Tetragonal ZrMo5C6 from first principles

This crystal was modelled from ZrTi5C6 (P4/mmm; itself made from TiC by substitution) by replacing Ti by Mo.

How was it computed?
Our DFT code relaxed the cell in PBEsol, with our DFT code's soft PAW datasets, plane waves to 420 eV, Gaussian smearing of 0.1 eV. That geometry also served for the hybrid HSE06 (our DFT code). A copy was also relaxed with the machine-learned potential PET-MAD-S 1.6.

Computing times, on virtual CPUs of a shared Intel Xeon server
Method | k-points | One run
PBEsol (our DFT code) | 11×11×3 | 55 s on 1 CPU
r2SCAN (our DFT code) | 11×11×3 | 85 s on 1 CPU
rMS-RPBEl (VASP) | 11×11×3 | not given
HSE06 (our DFT code) | 10×10×3 | 86 s on 6 CPUs
HSE12 (our DFT code) | 10×10×3 | 92 s on 6 CPUs
PET-MAD-S 1.6 | n/a | under 1 s on 1 CPU
One run is the wall time to compute the 12-atom cell from scratch, at fixed geometry with those k-points, plus any analysis of its bands, orbitals and charges, which differs between methods.

A machine-learned potential finds that this structure, once disturbed, distorts and gains at least 21 meV per atom. The formation energy's elemental references include diamond-cubic C. HSE06 tends to make a metal's bands too wide and its moments too large, so a GGA is often nearer to measurement. The density of states is a broadened average over interpolated bands, and can be 20% or more from the value at the Fermi level itself.

Where are the atoms?
{"space_group": "P4/mmm (No. 123)", "abc_angstrom": [3.104, 3.104, 13.109], "angles": [90, 90, 90], "sites": [["C", "2g", 0, 0, 0.1653], ["C", "2h", 0.5, 0.5, 0.327], ["C", "1b", 0, 0, 0.5], ["C", "1c", 0.5, 0.5, 0], ["Mo", "1a", 0, 0, 0], ["Mo", "2h", 0.5, 0.5, 0.1633], ["Mo", "2g", 0, 0, 0.3307], ["Zr", "1d", 0.5, 0.5, 0.5]]}

What does the calculation predict?
Formation energy (eV/atom): PBEsol gives −0.070, PET-MAD-S 1.6 gives −0.065
Volume per atom (Å³): PBEsol gives 10.52, PET-MAD-S 1.6 gives 10.76
Bulk modulus (GPa): PBEsol gives 332, PET-MAD-S 1.6 gives 291
Density of states within 0.4 eV of E_F (states/eV per atom): PBEsol gives 0.57, HSE06 gives 0.46

It has no band gap in PBEsol, and the states at the Fermi level are mainly Mo d. It has none in HSE06 or HSE12 either.

What is known of its stability?
At 0 K, PBEsol finds no imaginary vibration at the zone centre, though PET-MAD-S 1.6 finds it unstable, with imaginary vibration at the zone centre (down to 113i cm⁻¹).